Relaxed structures: In2Ga2AlP5

In In2Ga2AlP5, every P atom was replaced by N, As or Sb. Each began in the structure of In2Ga2AlP5, and the atoms and the lattice relaxed within its symmetry.

In2Ga2AlP5 (Imm2), relaxed in r2SCAN:
{"group": "Imm2", "cell": {"a": 3.979, "b": 19.98, "c": 5.632}, "sites": [["Al", "2b", 0, 0.5, 0.9968], ["Ga", "4d", 0, 0.094, 0.9986], ["In", "4d", 0, 0.3034, 0.0002], ["P", "2a", 0, 0, 0.7372], ["P", "4d", 0, 0.1934, 0.7738], ["P", "4d", 0, 0.4068, 0.7354]]}

In2Ga2AlP5 (Imm2), relaxed in PBEsol:
{"group": "Imm2", "cell": {"a": 3.968, "b": 19.9, "c": 5.614}, "sites": [["Al", "2b", 0, 0.5, 0.0027], ["Ga", "4d", 0, 0.0941, 0.0011], ["In", "4d", 0, 0.3034, 0.9999], ["P", "2a", 0, 0, 0.2623], ["P", "4d", 0, 0.1935, 0.2267], ["P", "4d", 0, 0.4066, 0.2648]]}

In2Ga2AlN5 (Imm2), relaxed in r2SCAN:
{"group": "Imm2", "cell": {"a": 3.285, "b": 16.739, "c": 4.621}, "sites": [["Al", "2b", 0, 0.5, 0.9937], ["Ga", "4d", 0, 0.0915, 0.9975], ["In", "4d", 0, 0.3054, 0.996], ["N", "2a", 0, 0, 0.7219], ["N", "4d", 0, 0.1912, 0.7873], ["N", "4d", 0, 0.412, 0.7363]]}

In2Ga2AlN5 (Imm2), relaxed in PBEsol:
{"group": "Imm2", "cell": {"a": 3.284, "b": 16.7, "c": 4.625}, "sites": [["Al", "2b", 0, 0.5, 0.0053], ["Ga", "4d", 0, 0.0916, 0.0022], ["In", "4d", 0, 0.3052, 0.0039], ["N", "2a", 0, 0, 0.2772], ["N", "4d", 0, 0.1913, 0.2137], ["N", "4d", 0, 0.4118, 0.2639]]}

In2Ga2AlAs5 (Imm2), relaxed in r2SCAN:
{"group": "Imm2", "cell": {"a": 4.128, "b": 20.71, "c": 5.837}, "sites": [["Al", "2b", 0, 0.5, 0.997], ["As", "2a", 0, 0, 0.7369], ["As", "4d", 0, 0.1937, 0.7726], ["As", "4d", 0, 0.4065, 0.7363], ["Ga", "4d", 0, 0.0942, 0.9986], ["In", "4d", 0, 0.3032, 0.0006]]}

In2Ga2AlAs5 (Imm2), relaxed in PBEsol:
{"group": "Imm2", "cell": {"a": 4.122, "b": 20.649, "c": 5.824}, "sites": [["Al", "2b", 0, 0.5, 0.0025], ["As", "2a", 0, 0, 0.2627], ["As", "4d", 0, 0.1938, 0.2279], ["As", "4d", 0, 0.4063, 0.264], ["Ga", "4d", 0, 0.0942, 0.001], ["In", "4d", 0, 0.3032, 0.9995]]}

In2Ga2AlSb5 (Imm2), relaxed in r2SCAN:
{"group": "Imm2", "cell": {"a": 4.461, "b": 22.335, "c": 6.303}, "sites": [["Al", "2b", 0, 0.5, 0.0022], ["Ga", "4d", 0, 0.0948, 0.0007], ["In", "4d", 0, 0.3026, 0.9995], ["Sb", "2a", 0, 0, 0.2599], ["Sb", "4d", 0, 0.1943, 0.2308], ["Sb", "4d", 0, 0.4052, 0.2629]]}

In2Ga2AlSb5 (Imm2), relaxed in PBEsol:
{"group": "Imm2", "cell": {"a": 4.443, "b": 22.23, "c": 6.276}, "sites": [["Al", "2b", 0, 0.5, 0.9982], ["Ga", "4d", 0, 0.0948, 0.9997], ["In", "4d", 0, 0.3025, 0.0001], ["Sb", "2a", 0, 0, 0.7404], ["Sb", "4d", 0, 0.1943, 0.7688], ["Sb", "4d", 0, 0.4051, 0.737]]}

In2Ga2AlAs5 (Imm2), held on the lattice of In2Ga2AlP5, relaxed in r2SCAN:
{"group": "Imm2", "cell": {"a": 3.979, "b": 19.98, "c": 5.632}, "sites": [["Al", "2b", 0, 0.5, 0.9994], ["As", "2a", 0, 0, 0.7362], ["As", "4d", 0, 0.1931, 0.7739], ["As", "4d", 0, 0.4069, 0.7357], ["Ga", "4d", 0, 0.0936, 0], ["In", "4d", 0, 0.3032, 0.9976]]}

In2Ga2AlAs5 (Imm2), held on the lattice of In2Ga2AlP5, relaxed in PBEsol:
{"group": "Imm2", "cell": {"a": 3.968, "b": 19.9, "c": 5.614}, "sites": [["Al", "2b", 0, 0.5, 0.0002], ["As", "2a", 0, 0, 0.2636], ["As", "4d", 0, 0.1931, 0.2265], ["As", "4d", 0, 0.4068, 0.2645], ["Ga", "4d", 0, 0.0935, 0.9996], ["In", "4d", 0, 0.3031, 0.0025]]}
